Relaxed structures: HfZrO4

In HfZrO4, every Zr atom was replaced by Ti or Ge. Each began in the structure of HfZrO4, and the atoms and the lattice relaxed within its symmetry.

HfTiO4 (Pmmn), held on the lattice of HfZrO4, relaxed in PBE:
{"group": "Pmmn", "origin": 2, "cell": {"a": 3.612, "b": 3.613, "c": 10.547}, "sites": [["Hf", "2a", 0.25, 0.25, 0.3718], ["O", "2b", 0.25, 0.75, 0.2009], ["O", "2b", 0.25, 0.75, 0.4632], ["O", "2b", 0.25, 0.75, 0.7176], ["O", "2b", 0.25, 0.75, 0.9556], ["Ti", "2a", 0.25, 0.25, 0.8781]]}
